Relaxed structures from a DFT study of Re on Si's site in Si2ON2 (Cmc21)

They can include metastable forms and reference structures, such as a clean host or a free molecule. Learned potentials proposed many of the starting structures, and made any amorphous part.

A periodic cell (N64O32ReSi63, charge -2, atomic moments summing to 0.8 μB), relaxed in r2SCAN:
160
Lattice="-8.8846 0 9.712 8.8846 0 9.712 -8.8846 11.0019 0" pbc="T T T"
N -6.387 7.596 0.746
Si -2.858 1.884 2.384
Si -1.561 4.652 2.418
Si -6.032 7.466 2.418
Si -7.341 10.223 2.391
O -4.462 7.111 2.672
O -8.892 9.851 2.766
N -1.973 0.644 3.182
N 1.979 0.711 3.177
N -2.473 3.394 3.166
N -6.939 6.207 3.183
N -6.401 8.966 3.178
Si -1.581 0.803 4.842
Si 1.575 0.848 4.833
Si -2.859 3.546 4.835
Si -1.58 6.308 4.84
Si -6.034 9.099 4.843
Si -2.883 9.056 4.841
Si -6.002 3.58 4.873
Si -7.312 6.338 4.857
O -0.009 1.143 5.082
O -4.423 3.904 5.086
O -8.89 6.644 5.1
O -4.452 9.387 5.094
N -2.511 2.039 5.605
N -6.388 2.086 5.626
N 2.471 2.091 5.624
N -6.919 4.839 5.616
N -1.93 4.79 5.594
N -2.519 7.54 5.597
N -6.412 7.594 5.613
N -10.83 10.298 5.612
N -6.94 10.345 5.615
Si -6.073 1.911 7.342
Si -2.905 1.899 7.278
Si 2.85 1.94 7.289
Si -1.567 4.645 7.268
Si -7.288 4.677 7.298
Si 1.58 4.694 7.29
Si -11.767 7.405 7.285
Si -6.035 7.437 7.284
Si -2.888 7.39 7.274
Si -1.601 10.136 7.264
Si -10.473 10.161 7.287
Si -7.322 10.193 7.282
O -4.473 1.58 7.522
O 4.417 1.616 7.521
O -8.869 4.359 7.505
O 0.009 4.353 7.522
O -4.466 7.079 7.51
O -8.894 9.853 7.53
N -7.089 0.727 8
N -1.973 0.662 8.043
N 1.915 0.703 8.047
N -2.465 3.393 8.029
N -6.332 3.475 8.045
N -1.955 6.15 8.029
N -10.844 6.159 8.037
N -6.962 6.207 8.043
N 1.941 6.202 8.042
N -11.393 8.915 8.041
N -2.526 8.89 8.027
N -6.395 8.953 8.038
N 2.494 3.45 8.05
Si 7.483 0.747 9.68
Si -1.614 0.823 9.717
Si 1.544 0.845 9.721
Si 6.046 3.506 9.714
Si -5.896 3.617 9.727
Si -2.843 3.597 9.699
Si 2.882 3.586 9.719
Si -10.476 6.303 9.713
Si -7.317 6.325 9.724
Si -1.562 6.309 9.701
Si 1.584 6.355 9.717
Si -2.882 9.049 9.706
Si -11.798 9.074 9.711
Si -6.033 9.091 9.714
Si -14.97 9.16 9.717
Re -7.922 1.232 9.891
O 4.463 3.86 9.949
O -4.349 4.152 9.857
O 0.004 6.669 9.942
O -0.036 1.154 9.962
O -8.901 6.63 9.961
O -13.362 9.42 9.952
O -4.458 9.38 9.953
O -8.7 2.712 10.303
N 6.39 1.986 10.432
N -15.946 10.327 10.447
N -6.001 2.133 10.476
N -2.55 2.067 10.473
N 2.468 2.086 10.477
N -10.851 4.8 10.468
N -1.851 4.784 10.459
N 1.967 4.841 10.473
N -6.879 4.851 10.485
N -2.523 7.521 10.453
N -11.407 7.557 10.455
N -6.418 7.593 10.474
N -10.849 10.307 10.466
N -6.95 10.34 10.472
N -1.954 10.25 10.469
Si -5.927 1.945 12.126
Si 2.869 1.931 12.147
Si -7.292 4.676 12.141
Si -1.536 4.662 12.142
Si 1.602 4.691 12.148
Si -11.774 7.408 12.129
Si -6.019 7.433 12.141
Si -2.871 7.403 12.132
Si -1.566 10.15 12.127
Si -10.456 10.16 12.135
Si -2.862 1.916 12.166
Si -7.311 10.187 12.15
O 4.44 1.6 12.368
O -8.872 4.433 12.442
O 0.034 4.351 12.411
O -4.447 7.094 12.379
O -8.881 9.828 12.37
O -4.39 1.596 12.589
N -1.905 0.674 12.882
N 1.934 0.697 12.906
N -6.378 3.446 12.915
N -2.464 3.429 12.899
N 2.52 3.447 12.903
N -10.859 6.163 12.886
N -6.932 6.199 12.904
N -1.941 6.167 12.892
N -11.387 8.916 12.882
N -6.375 8.948 12.895
N -2.496 8.903 12.894
Si -1.573 0.807 14.568
Si 1.575 0.84 14.595
Si -6.016 3.589 14.573
Si -2.868 3.558 14.57
Si -7.314 6.339 14.569
Si -1.576 6.309 14.57
Si -6.025 9.093 14.578
Si -2.871 9.06 14.562
O -0.007 1.15 14.815
O -4.436 3.902 14.822
O -8.895 6.651 14.803
O -4.442 9.393 14.811
N -2.51 2.044 15.318
N -6.929 4.839 15.334
N -1.94 4.8 15.323
N -2.508 7.548 15.323
N -6.399 7.583 15.328
N -10.839 10.289 15.294
N -6.952 10.323 15.321
Si -2.877 1.879 17.001
Si -1.565 4.645 16.998
Si -6.033 7.463 17.006
Si -7.363 10.219 17.016
O -4.459 7.107 17.238
O -8.922 9.762 17.175
N -2.021 0.604 17.728
N -2.479 3.396 17.743
N -6.405 8.968 17.745

A periodic cell (N64O32ReSi63, atomic moments summing to 0.9 μB), relaxed in r2SCAN:
160
Lattice="-8.8846 0 9.712 8.8846 0 9.712 -8.8846 11.0019 0" pbc="T T T"
N -6.335 7.526 0.753
Si -1.582 4.668 2.426
Si -6.005 7.417 2.438
Si -7.308 10.159 2.427
Si -2.968 1.938 2.457
O -4.435 7.1 2.707
O -8.897 9.895 2.681
N -1.982 0.709 3.168
N 1.959 0.69 3.163
N -2.53 3.444 3.183
N -6.943 6.186 3.191
N -6.396 8.921 3.2
Si -1.592 0.844 4.843
Si 1.561 0.83 4.842
Si -6.023 3.581 4.859
Si -2.884 3.594 4.862
Si -7.316 6.329 4.866
Si -1.576 6.339 4.856
Si -11.761 9.091 4.856
Si -6.021 9.076 4.867
O -0.013 1.155 5.063
O -4.453 3.924 5.11
O -8.886 6.661 5.112
O -4.45 9.41 5.112
N -6.375 2.066 5.601
N -2.503 2.084 5.612
N 2.47 2.076 5.61
N -6.955 4.816 5.62
N -1.949 4.83 5.61
N -6.391 7.568 5.622
N -2.508 7.575 5.612
N -10.84 10.337 5.607
N -6.95 10.326 5.608
Si -6.01 1.921 7.282
Si -2.863 1.934 7.288
Si 2.826 1.926 7.285
Si -7.325 4.666 7.293
Si -1.577 4.687 7.282
Si 1.558 4.678 7.287
Si -11.75 7.426 7.284
Si -6.025 7.421 7.294
Si -2.881 7.423 7.286
Si -10.463 10.182 7.28
Si -7.322 10.175 7.282
Si -1.597 10.182 7.293
O -4.433 1.626 7.539
O 4.399 1.616 7.511
O -8.898 4.329 7.54
O -0.01 4.363 7.527
O -4.452 7.092 7.537
O -8.893 9.846 7.517
N -6.916 0.644 7.961
N -1.942 0.688 8.043
N 1.918 0.681 8.045
N -2.472 3.435 8.042
N 2.453 3.424 8.045
N -10.828 6.184 8.045
N -6.958 6.182 8.045
N -1.946 6.192 8.044
N 1.949 6.174 8.043
N -11.374 8.934 8.037
N -6.392 8.938 8.04
N -2.514 8.932 8.041
N -6.381 3.434 8.05
Si -1.582 0.84 9.719
Si 1.561 0.834 9.721
Si 7.066 0.888 9.715
Si -5.929 3.65 9.702
Si -2.829 3.612 9.712
Si 2.817 3.593 9.717
Si 5.915 3.616 9.71
Si -10.468 6.319 9.72
Si -7.322 6.33 9.72
Si 1.57 6.331 9.714
Si -1.555 6.352 9.713
Si -14.872 9.033 9.687
Si -11.739 9.08 9.71
Si -6.027 9.086 9.715
Si -2.883 9.079 9.712
Re -7.507 0.968 9.822
O 4.364 4.042 9.924
O -4.376 4.066 9.906
O 0.009 6.724 9.946
O -13.312 9.402 9.93
O -0.01 1.173 9.973
O -9.241 1.576 9.972
O -8.896 6.633 9.979
O -4.453 9.411 9.964
N -2.52 2.085 10.475
N 2.503 2.071 10.477
N 6.083 2.069 10.465
N -6.167 2.165 10.532
N -10.856 4.804 10.467
N -6.926 4.826 10.473
N -1.881 4.832 10.471
N 1.863 4.808 10.471
N -11.384 7.57 10.472
N -6.396 7.575 10.464
N -2.498 7.58 10.472
N -15.81 10.212 10.475
N -10.829 10.33 10.471
N -6.954 10.325 10.471
N -1.967 10.346 10.46
Si -7.312 4.671 12.143
Si -11.752 7.429 12.147
Si -6.02 7.424 12.136
Si -2.875 7.437 12.144
Si -10.453 10.176 12.144
Si -7.327 10.169 12.145
Si -1.588 10.203 12.138
Si -5.942 1.949 12.211
Si -2.841 1.937 12.162
Si 2.824 1.926 12.165
Si -1.566 4.695 12.154
Si 1.55 4.682 12.155
O -8.889 4.334 12.369
O -0.011 4.355 12.449
O -4.446 7.098 12.38
O -8.891 9.807 12.381
O -4.392 1.591 12.512
O 4.374 1.587 12.515
N -1.897 0.696 12.895
N 1.883 0.686 12.899
N 2.479 3.445 12.899
N -6.377 3.453 12.927
N -2.504 3.459 12.898
N -10.816 6.187 12.892
N -6.955 6.188 12.891
N -1.945 6.203 12.902
N -11.394 8.945 12.899
N -6.379 8.937 12.886
N -2.508 8.952 12.891
Si -1.567 0.836 14.579
Si 1.56 0.822 14.586
Si -6.023 3.593 14.595
Si -2.878 3.595 14.572
Si -7.32 6.333 14.565
Si -1.573 6.339 14.576
Si -11.763 9.087 14.573
Si -6.018 9.073 14.56
O -4.449 3.912 14.842
O -8.889 6.667 14.821
O -4.45 9.41 14.815
O -0.005 1.166 14.865
N -2.511 2.078 15.315
N -6.955 4.829 15.331
N -1.949 4.829 15.332
N -6.374 7.557 15.31
N -2.498 7.582 15.323
N -10.833 10.326 15.326
N -6.976 10.289 15.301
Si -2.919 1.941 16.976
Si -1.585 4.668 17.008
Si -6.009 7.402 16.982
Si -7.32 10.143 16.986
O -4.436 7.09 17.236
O -8.906 9.879 17.268
N -2.046 0.675 17.747
N -6.394 8.9 17.736
N -2.543 3.44 17.756

A periodic cell (N64O32ReSi63, charge +2, atomic moments summing to 0.9 μB), relaxed in r2SCAN:
160
Lattice="-8.8846 0 9.712 8.8846 0 9.712 -8.8846 11.0019 0" pbc="T T T"
N -6.365 7.549 0.758
Si -1.574 4.664 2.426
Si -5.999 7.399 2.441
Si -2.921 1.931 2.453
Si -7.316 10.143 2.499
O -8.893 9.865 2.615
O -4.43 7.091 2.681
N -1.951 0.692 3.168
N 1.937 0.687 3.171
N -2.514 3.436 3.185
N -6.944 6.18 3.187
N -6.374 8.92 3.193
Si -1.584 0.83 4.848
Si -6.015 3.592 4.832
Si 1.558 0.832 4.872
Si -2.874 3.584 4.86
Si -7.316 6.326 4.861
Si -1.571 6.33 4.854
Si -11.752 9.077 4.858
Si -5.998 9.07 4.878
O -0.01 1.158 5.08
O -4.449 3.903 5.115
O -8.882 6.658 5.112
O -4.433 9.412 5.108
N -6.376 2.064 5.585
N -2.505 2.068 5.608
N 2.489 2.074 5.603
N -6.95 4.808 5.613
N -1.942 4.819 5.607
N -6.378 7.56 5.614
N -2.506 7.563 5.609
N -10.824 10.321 5.602
N -6.944 10.317 5.598
Si -5.943 1.971 7.218
Si -2.835 1.917 7.285
Si 2.842 1.921 7.284
Si -7.338 4.67 7.278
Si -1.569 4.678 7.278
Si 1.562 4.673 7.286
Si -11.74 7.418 7.285
Si -6.011 7.409 7.288
Si -2.875 7.405 7.28
Si -10.447 10.166 7.274
Si -7.312 10.163 7.28
Si -1.611 10.171 7.284
O 4.413 1.603 7.514
O -8.894 4.31 7.544
O -0.003 4.348 7.531
O -4.443 7.075 7.537
O -8.88 9.828 7.515
O -4.422 1.585 7.551
N -6.897 0.644 7.955
N -1.926 0.674 8.037
N 1.928 0.674 8.032
N -2.48 3.426 8.034
N 2.478 3.428 8.034
N -10.82 6.174 8.041
N -6.944 6.163 8.043
N -1.939 6.179 8.041
N 1.945 6.18 8.04
N -11.371 8.929 8.034
N -6.382 8.924 8.031
N -2.501 8.917 8.037
N -6.403 3.404 8.053
Si -1.557 0.822 9.712
Si 1.575 0.825 9.709
Si 7.086 0.835 9.698
Re -7.357 0.893 9.72
Si -2.81 3.581 9.71
Si 2.844 3.584 9.707
Si 5.96 3.609 9.705
Si -5.937 3.681 9.687
Si -10.461 6.318 9.715
Si -7.321 6.334 9.713
Si -1.56 6.336 9.711
Si 1.561 6.319 9.708
Si -14.82 8.991 9.675
Si -11.715 9.073 9.708
Si -6.017 9.074 9.705
Si -2.884 9.054 9.706
O -9.09 1.382 9.882
O -4.384 3.96 9.933
O 4.402 3.975 9.941
O -13.3 9.424 9.941
O 0.007 1.162 9.965
O -8.888 6.638 9.971
O 0.006 6.7 9.955
O -4.446 9.402 9.956
N -6.261 2.141 10.532
N -2.495 2.063 10.466
N 2.511 2.065 10.46
N 6.234 2.076 10.47
N -10.835 4.806 10.465
N -6.931 4.815 10.471
N -1.898 4.82 10.467
N 1.904 4.812 10.464
N -11.384 7.564 10.467
N -6.382 7.562 10.459
N -2.5 7.564 10.471
N -15.764 10.273 10.483
N -10.811 10.317 10.469
N -6.944 10.313 10.457
N -1.958 10.32 10.455
Si -2.827 1.922 12.146
Si 2.853 1.919 12.138
Si -7.316 4.678 12.15
Si -1.564 4.68 12.148
Si 1.557 4.673 12.141
Si -11.74 7.418 12.143
Si -6.01 7.415 12.131
Si -2.871 7.417 12.144
Si -10.441 10.164 12.142
Si -7.314 10.162 12.128
Si -1.603 10.181 12.136
Si -5.952 1.94 12.256
O -4.403 1.564 12.418
O 4.41 1.581 12.449
O -8.882 4.315 12.369
O -0.003 4.341 12.418
O -4.442 7.083 12.385
O -8.877 9.817 12.388
N -1.907 0.681 12.896
N 1.917 0.678 12.882
N -6.37 3.449 12.917
N -2.503 3.439 12.89
N 2.496 3.436 12.881
N -10.81 6.177 12.891
N -6.952 6.184 12.892
N -1.937 6.187 12.9
N -11.384 8.934 12.891
N -6.37 8.93 12.877
N -2.501 8.934 12.893
Si 1.561 0.822 14.548
Si -5.995 9.064 14.541
Si -1.564 0.826 14.573
Si -6.011 3.599 14.597
Si -2.867 3.585 14.564
Si -7.321 6.332 14.565
Si -1.569 6.328 14.574
Si -11.749 9.071 14.564
O -4.438 3.908 14.829
O -8.886 6.665 14.823
O -4.439 9.412 14.819
O 0.005 1.155 14.854
N -2.505 2.066 15.31
N -6.949 4.828 15.328
N -1.937 4.815 15.324
N -6.377 7.565 15.312
N -2.499 7.568 15.324
N -10.817 10.312 15.321
N -6.956 10.296 15.292
Si -7.34 10.071 16.927
Si -2.913 1.941 16.969
Si -1.581 4.664 16.998
Si -5.998 7.387 16.974
O -4.432 7.098 17.25
O -8.899 9.919 17.296
N -2.028 0.673 17.738
N -6.389 8.91 17.74
N -2.526 3.431 17.75

A periodic cell (N64O32ReSi63, charge -4, atomic moments summing to 0.7 μB), relaxed in r2SCAN:
160
Lattice="-8.8846 0 9.712 8.8846 0 9.712 -8.8846 11.0019 0" pbc="T T T"
N -6.336 7.53 0.775
O -0.283 0.714 1.381
Si -10.128 10.45 2.201
Si -2.85 1.908 2.396
Si -1.559 4.657 2.418
Si -5.992 7.441 2.446
Si -7.255 10.219 2.375
O -4.42 7.056 2.684
O -8.769 9.726 2.807
N -2.023 0.67 3.227
N 2.014 0.684 3.225
N -2.494 3.435 3.178
N -6.922 6.199 3.21
N -6.321 8.946 3.193
Si -1.586 0.812 4.844
Si -11.711 9.106 4.764
Si -2.887 9.056 4.849
Si 1.576 0.834 4.852
Si -6.024 3.567 4.937
Si -2.867 3.557 4.851
Si -7.311 6.348 4.875
Si -1.563 6.309 4.854
Si -6.027 9.094 4.857
O -0.003 1.143 5.095
O -4.434 3.892 5.109
O -8.887 6.654 5.099
O -4.451 9.367 5.136
N -2.482 2.067 5.626
N 2.47 2.087 5.646
N -1.934 4.8 5.609
N -6.917 4.863 5.639
N -2.516 7.533 5.592
N -6.424 7.606 5.639
N -10.816 10.316 5.626
N -6.922 10.343 5.644
N -6.427 2.098 5.719
Si -2.901 1.914 7.289
Si 2.865 1.934 7.307
Si -7.267 4.728 7.323
Si -1.574 4.655 7.285
Si 1.58 4.671 7.31
Si -11.737 7.421 7.259
Si -2.907 7.382 7.27
Si -6.035 7.45 7.304
Si -1.645 10.113 7.271
Si -10.449 10.174 7.28
Si -7.296 10.195 7.307
O -4.456 1.61 7.519
O 4.432 1.642 7.518
Si -6.1 1.931 7.484
O 0.003 4.342 7.527
O -8.851 4.407 7.514
O -4.48 7.019 7.492
O -8.869 9.873 7.555
N 6.818 0.567 8.024
N -1.951 0.675 8.048
N -6.201 3.631 8.032
N -10.818 6.174 8.031
N -1.949 6.162 8.033
N -11.332 8.91 8.038
N -2.622 8.884 8.003
N 1.947 0.695 8.082
N -2.481 3.416 8.052
N 2.478 3.426 8.081
N 1.97 6.156 8.07
N -6.997 6.269 8.07
N -6.367 8.964 8.074
N -8.933 1.75 8.763
Re -7.389 0.901 9.099
Si -1.588 0.825 9.718
Si 7.596 0.877 9.718
Si -5.954 3.614 9.739
Si -2.85 3.593 9.725
Si 2.875 3.579 9.749
Si -10.451 6.304 9.705
Si -1.565 6.333 9.709
Si 1.596 6.331 9.742
Si -11.717 9.05 9.704
Si -14.883 9.082 9.73
Si -2.885 9.08 9.695
Si 1.568 0.843 9.755
Si -7.311 6.354 9.752
Si -6.022 9.1 9.759
O 4.451 3.904 9.949
O 0.015 6.658 9.941
O -13.275 9.319 9.918
O -0.013 1.164 9.969
O -4.376 4.027 10.003
O -8.891 6.654 9.992
O -4.462 9.396 10.003
N -1.925 10.276 10.339
N 6.391 2.047 10.441
N -2.526 7.541 10.438
N -6.283 2.144 10.487
N -2.511 2.066 10.476
N 2.479 2.081 10.523
N -10.824 4.802 10.458
N -1.864 4.801 10.461
N 1.943 4.81 10.507
N -6.902 4.866 10.497
N -11.353 7.549 10.471
N -6.413 7.605 10.519
N -15.662 10.316 10.499
N -10.809 10.306 10.47
N -6.95 10.343 10.521
Si -6.01 1.925 12.112
Si -1.557 4.693 12.148
Si -11.742 7.404 12.136
Si -2.82 7.518 12.139
Si -2.874 1.932 12.157
Si 2.865 1.93 12.205
Si -7.282 4.68 12.156
Si 1.59 4.684 12.188
Si -5.99 7.455 12.189
Si -10.459 10.175 12.151
Si -7.305 10.193 12.211
O 4.442 1.644 12.387
O -8.866 4.378 12.388
O 0.014 4.368 12.428
O -4.411 7.157 12.395
O -8.887 9.854 12.409
O -4.425 1.627 12.466
N -2.403 9.001 12.839
N -1.933 0.687 12.89
N -6.384 3.44 12.926
N -2.478 3.444 12.899
N -10.805 6.174 12.89
N -6.91 6.193 12.928
N -1.941 6.2 12.881
N -11.395 8.923 12.883
N 1.956 0.689 12.982
N 2.491 3.439 12.958
N -6.396 8.948 12.964
Si -1.582 0.808 14.582
Si -6.013 3.577 14.582
Si -2.861 3.572 14.577
Si -7.288 6.336 14.595
Si -1.576 6.34 14.554
Si 1.585 0.818 14.695
Si -6.013 9.119 14.656
O -0.013 1.119 14.825
O -4.436 3.905 14.823
O -8.875 6.633 14.817
O -4.414 9.398 14.801
N -2.506 2.062 15.317
N -1.934 4.822 15.317
N -2.489 7.584 15.302
N -10.886 10.306 15.288
N -6.924 4.822 15.354
N -6.37 7.565 15.352
N -6.937 10.324 15.449
Si -2.845 1.87 17.013
Si -1.549 4.654 16.993
Si -6.007 7.42 17.026
O -9.011 9.543 17.026
O -4.421 7.083 17.23
Si -7.472 10.17 17.207
N -2.501 3.425 17.729
N -6.406 8.876 17.789
Si -2.852 3.53 19.413

A periodic cell (N32O16ReSi31, charge -1), relaxed in r2SCAN:
80
Lattice="8.8846 -5.5009 0 -8.8846 -5.5009 0 0 -5.5009 -9.712" pbc="T T T"
Re 1.377 -15.502 -9.68
Si -1.574 -10.174 -9.705
Si 7.128 -10.069 -9.681
O -4.535 -12.469 -9.553
O 4.527 -12.402 -9.603
O 0.008 -9.883 -9.451
O -0.356 -14.846 -9.346
N -1.992 -11.681 -8.957
N 1.959 -11.724 -8.967
N 6.996 -11.637 -8.953
N 2.563 -9.007 -8.971
N -2.496 -8.904 -8.953
N 6.06 -8.926 -8.961
N 1.807 -6.363 -8.979
N -6.071 -8.872 -8.929
Si 1.582 -11.878 -7.295
Si -1.562 -11.834 -7.297
Si -5.91 -9.102 -7.273
Si -2.82 -9.061 -7.264
Si 2.829 -9.1 -7.274
Si 5.915 -9.047 -7.257
Si -1.558 -6.274 -7.274
Si 1.56 -6.335 -7.328
O 0.002 -12.219 -7.078
O -4.356 -9.435 -6.883
O 4.381 -9.405 -6.883
O -0.011 -6.582 -6.936
N -6.876 -10.345 -6.556
N 2.528 -13.096 -6.533
N -2.525 -13.038 -6.533
N 1.9 -10.351 -6.542
N -1.852 -10.297 -6.543
N 6.898 -10.274 -6.538
N 2.454 -7.592 -6.531
N -2.488 -7.533 -6.536
Si -1.528 -10.153 -4.856
Si -6.014 -7.466 -4.869
Si 2.873 -7.451 -4.878
Si -2.868 -7.405 -4.863
Si 6.02 -7.391 -4.851
Si 1.591 -4.716 -4.894
Si -1.568 -4.65 -4.874
Si 1.599 -10.207 -4.85
O 0.015 -4.369 -4.665
O 0.035 -9.834 -4.566
O -4.443 -7.121 -4.601
O 4.443 -7.079 -4.619
N 1.917 -11.752 -4.154
N -1.935 -11.652 -4.098
N -6.382 -8.983 -4.128
N 2.565 -8.967 -4.132
N -2.467 -8.912 -4.112
N 6.437 -8.893 -4.102
N -1.963 -6.152 -4.103
N 1.934 -6.223 -4.113
Si -2.892 -9.062 -2.45
Si -7.265 -6.356 -2.456
Si 2.846 -3.633 -2.454
Si 2.922 -9.107 -2.444
Si 1.562 -6.378 -2.439
Si -1.588 -6.329 -2.43
Si 7.34 -6.28 -2.42
Si -2.801 -3.543 -2.428
O 0.026 -12.042 -2.18
O -4.456 -9.42 -2.233
O 4.514 -9.289 -2.19
O -0.02 -6.684 -2.206
N 2.121 -10.416 -1.795
N -2.005 -10.302 -1.66
N -6.443 -7.66 -1.699
N -2.541 -7.553 -1.676
N 2.482 -7.606 -1.675
N 6.502 -7.566 -1.66
N 1.939 -4.874 -1.679
N -1.925 -4.814 -1.669
Si -2.985 -7.383 -0.011
Si 2.974 -7.392 -0.026
Si 1.589 -4.714 0.001
Si 2.801 -1.959 -0.027
Si -2.809 -1.875 -0.009

A periodic cell (N32O16ReSi31, charge -1), relaxed in r2SCAN:
80
Lattice="8.8846 -5.5009 0 -8.8846 -5.5009 0 0 -5.5009 -9.712" pbc="T T T"
Si -1.408 -15.53 -9.663
Si 2.883 -12.952 -9.707
Si -2.924 -12.901 -9.687
Si 1.598 -10.206 -9.71
Si -1.556 -10.142 -9.686
Si -2.837 -7.343 -9.682
O 4.459 -12.567 -9.464
O -4.494 -12.501 -9.49
O 0.029 -9.845 -9.455
O -0.21 -14.513 -9.102
N 2.512 -14.416 -8.959
N 1.936 -11.709 -8.965
N 2.585 -9.009 -8.966
N 6.195 -8.94 -8.974
N -1.975 -11.65 -8.941
N 6.979 -11.603 -8.927
N -2.452 -8.873 -8.937
N 1.809 -6.402 -8.919
Si 1.567 -11.874 -7.296
Si -1.58 -11.809 -7.276
Si -6.016 -9.113 -7.329
Si 2.883 -9.125 -7.274
Si 5.984 -9.057 -7.288
Si -2.866 -9.048 -7.275
Si -1.578 -6.286 -7.259
Si 1.555 -6.399 -7.243
O -0.012 -12.125 -7.016
O -4.431 -9.404 -7.045
O 4.438 -9.411 -6.927
O -0.024 -6.642 -6.925
N 2.485 -13.117 -6.534
N -2.506 -13.045 -6.517
N -6.91 -10.373 -6.541
N 1.954 -10.364 -6.536
N -1.94 -10.29 -6.514
N 6.935 -10.276 -6.51
N 2.483 -7.629 -6.504
N -2.514 -7.534 -6.515
Si 1.595 -10.208 -4.861
Si -6.011 -7.471 -4.881
Si 1.591 -4.711 -4.872
Si -1.556 -10.141 -4.844
Si 2.885 -7.463 -4.848
Si -2.868 -7.396 -4.84
Si 6.032 -7.392 -4.84
Si -1.564 -4.64 -4.845
O 0.027 -9.843 -4.613
O -4.45 -7.108 -4.603
O 4.45 -7.096 -4.598
O 0.023 -4.361 -4.616
N 1.921 -11.751 -4.151
N -1.947 -11.64 -4.076
N -6.36 -8.981 -4.114
N 2.544 -8.977 -4.106
N -2.463 -8.892 -4.08
N 6.432 -8.886 -4.071
N 1.945 -6.221 -4.106
N -1.965 -6.141 -4.08
Si -7.311 -6.386 -2.481
Si 2.908 -9.098 -2.424
Si -2.843 -9.049 -2.4
Si 1.578 -6.357 -2.43
Si -1.578 -6.299 -2.407
Si 7.326 -6.267 -2.395
Si 2.89 -3.615 -2.439
Si -2.832 -3.529 -2.398
O 0.004 -12.184 -2.186
O -4.417 -9.413 -2.195
O 4.485 -9.389 -2.17
O -0.004 -6.652 -2.194
N 1.95 -10.368 -1.802
N -6.39 -7.613 -1.69
N 2.514 -7.587 -1.685
N -2.52 -7.524 -1.653
N -1.909 -4.777 -1.652
N 1.961 -4.849 -1.678
N -1.882 -10.251 -1.648
N 6.4 -7.513 -1.648
Re 1.156 -10.253 -0.033
Si 2.855 -1.973 -0.004

A periodic cell (N32O16ReSi31, charge -3), relaxed in r2SCAN:
80
Lattice="8.8846 -5.5009 0 -8.8846 -5.5009 0 0 -5.5009 -9.712" pbc="T T T"
Si 2.959 -12.93 -9.702
Si 1.573 -10.191 -9.706
O 4.511 -12.405 -9.611
O -4.416 -12.686 -9.501
O -0.029 -9.899 -9.493
Re 0.944 -15.329 -9.408
N -6.975 -11.736 -9.061
N -1.942 -11.759 -8.97
N 6.375 -9.065 -9.011
N -2.566 -9.006 -8.974
N 2.49 -8.945 -8.985
N -1.9 -6.309 -8.968
N 1.989 -11.68 -8.95
N -5.987 -8.896 -8.934
O 0.188 -13.867 -8.844
Si 1.49 -6.136 -7.446
Si -1.528 -11.892 -7.306
Si 1.615 -11.825 -7.282
Si -5.931 -9.067 -7.291
Si -2.861 -9.124 -7.275
Si 6.019 -9.149 -7.347
Si 2.844 -9.013 -7.301
Si -1.533 -6.376 -7.311
O 4.43 -9.362 -7.071
O 0.039 -12.046 -6.944
O 0.012 -6.674 -6.928
O -4.384 -9.395 -6.834
N -2.436 -13.153 -6.564
N -1.944 -10.385 -6.556
N 2.46 -7.51 -6.579
N 2.513 -13.063 -6.509
N 6.882 -10.398 -6.537
N -6.803 -10.319 -6.476
N 1.984 -10.303 -6.531
N -2.444 -7.627 -6.532
Si -1.565 -10.246 -4.885
Si 1.595 -10.177 -4.858
Si -2.855 -7.497 -4.872
Si 6.018 -7.499 -4.905
Si 2.846 -7.424 -4.919
Si -1.572 -4.743 -4.888
Si 1.609 -4.696 -4.87
Si -6.019 -7.431 -4.847
O 4.451 -7.152 -4.683
O 0.004 -4.41 -4.669
O -0.001 -9.9 -4.644
O -4.422 -7.155 -4.613
N -1.944 -11.763 -4.147
N 1.97 -11.683 -4.105
N -2.489 -9.009 -4.115
N 6.384 -9.007 -4.125
N -6.417 -8.932 -4.09
N 2.472 -8.91 -4.107
N -1.937 -6.249 -4.109
N 1.979 -6.184 -4.084
Si 7.317 -6.417 -2.467
Si -2.908 -3.654 -2.454
Si -2.862 -9.183 -2.434
Si 2.789 -9.117 -2.392
Si -1.569 -6.402 -2.436
Si -7.316 -6.294 -2.404
Si 1.603 -6.348 -2.421
Si 2.856 -3.58 -2.431
O 0.002 -12.279 -2.279
O -4.455 -9.441 -2.225
O 4.403 -9.443 -2.241
O 0.015 -6.657 -2.209
N -1.999 -10.453 -1.708
N 1.823 -10.302 -1.712
N -2.464 -7.665 -1.692
N 6.415 -7.674 -1.702
N -6.362 -7.573 -1.709
N 2.53 -7.561 -1.669
N -1.991 -4.903 -1.683
N 1.93 -4.823 -1.674
Si -2.845 -7.542 -0.01
Si 7.508 -4.787 -0.024
Si -1.61 -4.74 -0.009
Si -2.864 -1.96 -0.032
Si 2.86 -1.91 -0.031
